Relaxed structures: Ti4BN2

In Ti4BN2, one N atom in 12 was replaced by C or As. All runs used one cell of 42 atoms, in which the atoms and the lattice relaxed.

Ti4BN2 (Cmcm), relaxed in HSE06:
{"group": "Cmcm", "cell": {"a": 3.036, "b": 9.817, "c": 10.154}, "sites": [["B", "4c", 0, 0.1062, 0.25], ["N", "8f", 0, 0.3641, 0.0634], ["Ti", "4a", 0, 0, 0], ["Ti", "4c", 0, 0.4423, 0.25], ["Ti", "8f", 0, 0.27, 0.6154]]}

Ti4BN2 (Cmcm), relaxed in HSE03:
{"group": "Cmcm", "cell": {"a": 3.036, "b": 9.826, "c": 10.163}, "sites": [["B", "4c", 0, 0.1062, 0.25], ["N", "8f", 0, 0.364, 0.0634], ["Ti", "4a", 0, 0, 0], ["Ti", "4c", 0, 0.4421, 0.25], ["Ti", "8f", 0, 0.27, 0.6155]]}

C substituting for N in Ti4BN2 (Cmcm), 1 in 12, relaxed in r2SCAN:
42
Lattice="4.5701 4.9528 0.001 -4.5701 4.9528 0.001 0 0.0021 10.2317" pbc="T T T"
C -3.047 3.608 0.64
N 0.006 3.607 0.647
N 3.04 3.607 0.647
Ti -1.517 2.284 1.183
Ti 1.523 2.281 1.187
Ti -0.007 7.237 1.184
B -0.007 1.064 2.576
Ti -3.047 4.401 2.582
Ti -0.002 4.377 2.562
Ti 3.049 4.377 2.562
B -1.517 6.017 2.577
B 1.523 6.003 2.573
Ti -1.526 2.283 3.938
Ti 1.523 2.284 3.935
Ti 0.003 7.236 3.939
N -3.047 3.605 4.478
N 0 3.609 4.473
N 3.047 3.609 4.473
Ti -1.522 4.954 5.119
Ti 1.523 4.953 5.116
Ti 4.568 4.954 5.119
N -3.047 6.301 5.765
N 0 6.298 5.764
N 3.047 6.298 5.764
Ti -0.001 2.671 6.301
Ti -1.522 7.624 6.302
Ti 1.523 7.624 6.302
B -1.522 3.902 7.662
B 1.523 3.901 7.675
Ti -3.047 5.528 7.67
Ti -0.003 5.521 7.669
Ti 3.05 5.521 7.669
B -0.001 8.855 7.663
Ti -0.002 2.67 9.045
Ti -1.521 7.623 9.046
Ti 1.523 7.614 9.033
N -3.047 6.311 9.581
N -0.001 6.299 9.582
N 3.047 6.299 9.582
Ti -4.566 4.953 10.224
Ti -1.528 4.953 10.224
Ti 1.523 4.951 10.223

C substituting for N in Ti4BN2 (Cmcm), 1 in 12, relaxed in PBEsol:
42
Lattice="4.5272 4.9245 0.0005 -4.5272 4.9245 0.0005 0 0.001 10.1721" pbc="T T T"
C -3.018 3.587 0.638
N 0.005 3.586 0.644
N 3.013 3.586 0.644
Ti -1.501 2.271 1.172
Ti 1.509 2.27 1.174
Ti -0.009 7.195 1.173
Ti -0.001 4.353 2.546
Ti 3.02 4.353 2.546
B -0.006 1.066 2.559
Ti -3.018 4.375 2.566
B -1.503 5.99 2.559
B 1.509 5.978 2.555
Ti -1.511 2.273 3.92
Ti 1.509 2.274 3.916
Ti 0.002 7.197 3.92
N -3.018 3.585 4.45
N 0 3.588 4.444
N 3.018 3.588 4.444
Ti -1.507 4.925 5.088
Ti 1.509 4.924 5.086
Ti 4.525 4.925 5.088
N -3.018 6.264 5.732
N 0 6.261 5.731
N 3.018 6.261 5.731
Ti -0.001 2.653 6.26
Ti -1.508 7.577 6.26
Ti 1.509 7.577 6.261
B -1.508 3.87 7.62
B 1.509 3.868 7.63
Ti -3.018 5.495 7.626
Ti -0.003 5.489 7.624
Ti 3.021 5.489 7.624
B -0.001 8.795 7.621
Ti -0.002 2.652 8.997
Ti -1.507 7.576 8.997
Ti 1.509 7.568 8.981
N -3.018 6.271 9.524
N 0 6.263 9.524
N 3.018 6.263 9.524
Ti -4.526 4.925 10.164
Ti -1.51 4.925 10.164
Ti 1.509 4.923 10.164

C substituting for N in Ti4BN2 (Cmcm), 1 in 12, relaxed in HSE06:
42
Lattice="4.5542 4.9209 0.001 -4.5542 4.9209 0.001 0 0.0021 10.1753" pbc="T T T"
C -3.036 3.583 0.636
N 0.006 3.582 0.645
N 3.03 3.582 0.645
Ti -1.513 2.27 1.173
Ti 1.518 2.264 1.177
Ti -0.005 7.19 1.174
Ti -0.003 4.35 2.549
Ti 3.039 4.35 2.549
B -0.007 1.056 2.563
Ti -3.036 4.374 2.568
B -1.511 5.977 2.564
B 1.518 5.963 2.559
Ti -1.521 2.266 3.92
Ti 1.518 2.268 3.917
Ti 0.003 7.187 3.921
N 0 3.584 4.446
N 3.036 3.584 4.446
N -3.036 3.581 4.451
Ti -1.516 4.922 5.09
Ti 1.518 4.921 5.088
Ti 4.553 4.922 5.09
N -3.036 6.262 5.735
N 0 6.258 5.734
N 3.036 6.258 5.734
Ti -0.001 2.656 6.262
Ti -1.517 7.577 6.263
Ti 1.518 7.576 6.263
B -1.517 3.879 7.619
B 1.518 3.877 7.631
Ti -3.036 5.491 7.627
Ti -0.003 5.484 7.627
Ti 3.039 5.484 7.627
B -0.001 8.8 7.62
Ti -0.002 2.654 8.999
Ti -1.516 7.575 9
Ti 1.518 7.567 8.985
N -3.036 6.273 9.526
N -0.001 6.259 9.528
N 3.038 6.259 9.528
Ti -4.548 4.92 10.168
Ti -1.525 4.92 10.168
Ti 1.518 4.918 10.166

C substituting for N in Ti4BN2 (Cmcm), 1 in 12, relaxed in HSE03:
42
Lattice="4.5548 4.925 0.0011 -4.5548 4.925 0.0011 0 0.0023 10.1833" pbc="T T T"
C -3.037 3.586 0.637
N 0.006 3.585 0.645
N 3.03 3.585 0.645
Ti -1.513 2.272 1.174
Ti 1.518 2.267 1.178
Ti -0.006 7.197 1.175
B -0.007 1.058 2.565
Ti -3.037 4.376 2.57
Ti -0.003 4.353 2.551
Ti 3.039 4.353 2.551
B -1.511 5.983 2.566
B 1.518 5.968 2.562
Ti -1.521 2.269 3.923
Ti 1.518 2.27 3.92
Ti 0.003 7.194 3.924
N -3.037 3.584 4.455
N 0 3.587 4.45
N 3.037 3.587 4.45
Ti -1.517 4.926 5.094
Ti 1.518 4.925 5.092
Ti 4.553 4.926 5.094
N -3.037 6.267 5.74
N 0 6.264 5.738
N 3.037 6.264 5.738
Ti -0.001 2.658 6.268
Ti -1.517 7.583 6.269
Ti 1.518 7.582 6.269
B -1.517 3.882 7.625
B 1.518 3.88 7.638
Ti -3.037 5.497 7.633
Ti -0.003 5.49 7.633
Ti 3.04 5.49 7.633
B -0.001 8.807 7.626
Ti -0.002 2.656 9.006
Ti -1.516 7.581 9.007
Ti 1.518 7.573 8.992
N -3.037 6.278 9.534
N -0.001 6.265 9.536
N 3.038 6.265 9.536
Ti -4.549 4.925 10.177
Ti -1.524 4.925 10.177
Ti 1.518 4.923 10.175

As substituting for N in Ti4BN2 (Cmcm), 1 in 12, relaxed in r2SCAN:
42
Lattice="4.6302 4.9931 0.0201 -4.6302 4.9931 0.0201 0 0.0415 10.3528" pbc="T T T"
N 0.036 3.59 0.654
N 3.051 3.59 0.654
As -3.087 3.681 0.807
Ti -1.368 2.138 1.226
Ti 1.543 2.243 1.184
Ti -0.175 7.131 1.247
Ti -0.006 4.416 2.613
Ti 3.093 4.416 2.613
B 1.543 6.019 2.729
B -0.031 1.125 2.819
B -1.513 6.118 2.839
Ti -3.087 4.637 2.885
Ti -1.57 2.344 4.01
Ti 1.543 2.354 4.024
Ti 0.027 7.337 4.03
N -3.087 3.682 4.617
N -0.001 3.694 4.552
N 3.088 3.694 4.552
Ti 1.543 5.047 5.133
Ti -0.03 0.074 5.177
Ti -1.513 5.067 5.197
N 0.01 6.407 5.846
N 3.077 6.407 5.846
N -3.087 6.416 5.866
Ti -0.003 2.742 6.373
Ti -1.541 7.735 6.393
Ti 1.543 7.735 6.413
Ti 0.015 5.594 7.728
Ti 3.072 5.594 7.728
B -1.528 3.974 7.776
B 1.543 3.961 7.782
Ti -3.087 5.597 7.752
B -0.015 8.967 7.797
Ti 0.016 2.708 9.127
Ti 1.543 7.613 9.084
Ti -1.559 7.701 9.147
N -3.087 6.382 9.658
N 0.023 6.376 9.68
N 3.064 6.376 9.68
Ti -1.394 5.013 10.12
Ti 4.481 5.013 10.12
Ti 1.543 4.945 10.285

As substituting for N in Ti4BN2 (Cmcm), 1 in 12, relaxed in PBEsol:
42
Lattice="4.5908 4.959 0.0187 -4.5908 4.959 0.0187 0 0.0386 10.2857" pbc="T T T"
N 0.034 3.566 0.649
N 3.026 3.566 0.649
As -3.061 3.646 0.813
Ti -1.351 2.115 1.209
Ti 1.53 2.221 1.172
Ti -0.18 7.074 1.228
Ti -0.009 4.389 2.587
Ti 3.069 4.389 2.587
B 1.53 5.991 2.698
B -0.031 1.127 2.8
B -1.499 6.086 2.818
Ti -3.061 4.614 2.87
Ti -1.559 2.337 3.986
Ti 1.53 2.347 4.001
Ti 0.028 7.296 4.005
N -0.003 3.67 4.516
N 3.064 3.67 4.516
N -3.061 3.659 4.589
Ti -0.029 0.073 5.147
Ti 1.53 5.013 5.098
Ti -1.501 5.032 5.166
N -3.061 6.372 5.826
N 0.01 6.363 5.807
N 3.05 6.363 5.807
Ti -0.003 2.719 6.325
Ti -1.527 7.678 6.344
Ti 1.53 7.676 6.369
B -1.514 3.935 7.731
B 1.53 3.92 7.732
Ti -3.061 5.554 7.7
Ti 0.015 5.551 7.676
Ti 3.046 5.551 7.676
B -0.016 8.894 7.75
Ti 1.53 7.562 9.026
Ti 0.014 2.681 9.072
Ti -1.544 7.64 9.091
N -3.061 6.328 9.598
N 0.023 6.328 9.609
N 3.038 6.328 9.609
Ti -1.388 4.974 10.057
Ti 4.448 4.974 10.057
Ti 1.53 4.916 10.227

As substituting for N in Ti4BN2 (Cmcm), 1 in 12, relaxed in HSE06:
42
Lattice="4.6145 4.9608 0.0222 -4.6145 4.9608 0.0222 0 0.0458 10.2961" pbc="T T T"
N 0.035 3.565 0.652
N 3.042 3.565 0.652
As -3.076 3.669 0.799
Ti -1.369 2.13 1.216
Ti 1.538 2.231 1.176
Ti -0.169 7.091 1.239
Ti -0.006 4.386 2.606
Ti 3.082 4.386 2.606
B 1.538 5.978 2.712
B -0.032 1.117 2.806
B -1.506 6.077 2.828
Ti -3.076 4.606 2.872
Ti -1.567 2.321 3.992
Ti 1.538 2.334 4.007
Ti 0.028 7.282 4.014
N 0.001 3.668 4.529
N 3.076 3.668 4.529
N -3.076 3.657 4.592
Ti -0.032 0.074 5.145
Ti 1.538 5.013 5.112
Ti -1.506 5.035 5.167
N -3.076 6.376 5.838
N 0.011 6.368 5.82
N 3.065 6.368 5.82
Ti -0.002 2.729 6.334
Ti -1.536 7.69 6.356
Ti 1.538 7.696 6.379
B 1.538 3.943 7.735
B -1.521 3.955 7.731
Ti -3.076 5.559 7.712
Ti 0.015 5.563 7.688
Ti 3.061 5.563 7.688
B -0.017 8.916 7.754
Ti 1.538 7.567 9.042
Ti 0.02 2.696 9.08
Ti -1.558 7.657 9.103
N 0.023 6.345 9.631
N 3.053 6.345 9.631
N -3.076 6.35 9.601
Ti -1.378 4.986 10.072
Ti 4.455 4.986 10.072
Ti 1.538 4.913 10.231

As substituting for N in Ti4BN2 (Cmcm), 1 in 12, relaxed in HSE03:
42
Lattice="4.6158 4.965 0.0217 -4.6158 4.965 0.0217 0 0.0449 10.3036" pbc="T T T"
N 0.035 3.568 0.651
N 3.042 3.568 0.651
As -3.077 3.668 0.801
Ti -1.367 2.13 1.217
Ti 1.539 2.231 1.177
Ti -0.171 7.095 1.239
Ti -0.006 4.39 2.606
Ti 3.083 4.39 2.606
B 1.539 5.983 2.715
B -0.032 1.118 2.808
B -1.507 6.083 2.83
Ti -3.077 4.61 2.874
Ti -1.566 2.325 3.994
Ti 1.539 2.337 4.009
Ti 0.028 7.29 4.016
N 0 3.671 4.532
N 3.077 3.671 4.532
N -3.077 3.66 4.595
Ti -0.032 0.074 5.15
Ti 1.539 5.018 5.115
Ti -1.507 5.039 5.172
N -3.077 6.381 5.841
N 0.011 6.374 5.823
N 3.066 6.374 5.823
Ti -0.002 2.731 6.339
Ti -1.536 7.696 6.361
Ti 1.539 7.7 6.383
B 1.539 3.944 7.741
B -1.522 3.958 7.738
Ti -3.077 5.564 7.717
Ti 0.015 5.566 7.693
Ti 3.062 5.566 7.693
B -0.017 8.922 7.76
Ti 1.539 7.573 9.047
Ti 0.019 2.697 9.086
Ti -1.557 7.662 9.108
N 0.023 6.348 9.637
N 3.055 6.348 9.637
N -3.077 6.354 9.61
Ti -1.382 4.989 10.078
Ti 4.459 4.989 10.078
Ti 1.539 4.918 10.24
